Relaxed structures: InFeF3

In InFeF3, one In atom in 8 was replaced by Hg or Pb. All runs used one cell of 40 atoms, in which the atoms and the lattice relaxed.

InFeF3 (Pm-3m), spin-polarized, relaxed in r2SCAN:
{"group": "Pm-3m", "cell": {"a": 4.152}, "sites": [["F", "3d", 0, 0, 0.5], ["Fe", "1a", 0, 0, 0], ["In", "1b", 0.5, 0.5, 0.5]]}

InFeF3 (Pm-3m), spin-polarized, relaxed in r2SCAN+rVV10:
{"group": "Pm-3m", "cell": {"a": 4.131}, "sites": [["F", "3d", 0, 0, 0.5], ["Fe", "1a", 0, 0, 0], ["In", "1b", 0.5, 0.5, 0.5]]}

Hg substituting for In in InFeF3 (Pm-3m), 1 in 8, spin-polarized, relaxed in r2SCAN:
{"group": "Pm-3m", "cell": {"a": 8.297}, "sites": [["F", "12i", 0, 0.2605, 0.2605], ["F", "12j", 0.2514, 0.2514, 0.5], ["Fe", "8g", 0.2482, 0.2482, 0.2482], ["Hg", "1a", 0, 0, 0], ["In", "1b", 0.5, 0.5, 0.5], ["In", "3c", 0, 0.5, 0.5], ["In", "3d", 0, 0, 0.5]]}

Hg substituting for In in InFeF3 (Pm-3m), 1 in 8, spin-polarized, relaxed in PBEsol:
{"group": "Pm-3m", "cell": {"a": 8.252}, "sites": [["F", "12i", 0, 0.2602, 0.2602], ["F", "12j", 0.2512, 0.2512, 0.5], ["Fe", "8g", 0.2484, 0.2484, 0.2484], ["Hg", "1a", 0, 0, 0], ["In", "1b", 0.5, 0.5, 0.5], ["In", "3c", 0, 0.5, 0.5], ["In", "3d", 0, 0, 0.5]]}

Hg substituting for In in InFeF3 (Pm-3m), 1 in 8, spin-polarized, relaxed in r2SCAN+rVV10:
{"group": "Pm-3m", "cell": {"a": 8.255}, "sites": [["F", "12i", 0, 0.2605, 0.2605], ["F", "12j", 0.2515, 0.2515, 0.5], ["Fe", "8g", 0.2482, 0.2482, 0.2482], ["Hg", "1a", 0, 0, 0], ["In", "1b", 0.5, 0.5, 0.5], ["In", "3c", 0, 0.5, 0.5], ["In", "3d", 0, 0, 0.5]]}

Pb substituting for In in InFeF3 (Pm-3m), 1 in 8, spin-polarized, relaxed in r2SCAN:
{"group": "Pm-3m", "cell": {"a": 8.328}, "sites": [["F", "12i", 0, 0.2358, 0.2358], ["F", "12j", 0.2486, 0.2486, 0.5], ["Fe", "8g", 0.2505, 0.2505, 0.2505], ["In", "1b", 0.5, 0.5, 0.5], ["In", "3c", 0, 0.5, 0.5], ["In", "3d", 0, 0, 0.5], ["Pb", "1a", 0, 0, 0]]}

Pb substituting for In in InFeF3 (Pm-3m), 1 in 8, spin-polarized, relaxed in PBEsol:
{"group": "Pm-3m", "cell": {"a": 8.268}, "sites": [["F", "12i", 0, 0.2367, 0.2367], ["F", "12j", 0.2492, 0.2492, 0.5], ["Fe", "8g", 0.2508, 0.2508, 0.2508], ["In", "1b", 0.5, 0.5, 0.5], ["In", "3c", 0, 0.5, 0.5], ["In", "3d", 0, 0, 0.5], ["Pb", "1a", 0, 0, 0]]}

Pb substituting for In in InFeF3 (Pm-3m), 1 in 8, spin-polarized, relaxed in r2SCAN+rVV10:
{"group": "Pm-3m", "cell": {"a": 8.284}, "sites": [["F", "12i", 0, 0.2358, 0.2358], ["F", "12j", 0.2487, 0.2487, 0.5], ["Fe", "8g", 0.2506, 0.2506, 0.2506], ["In", "1b", 0.5, 0.5, 0.5], ["In", "3c", 0, 0.5, 0.5], ["In", "3d", 0, 0, 0.5], ["Pb", "1a", 0, 0, 0]]}
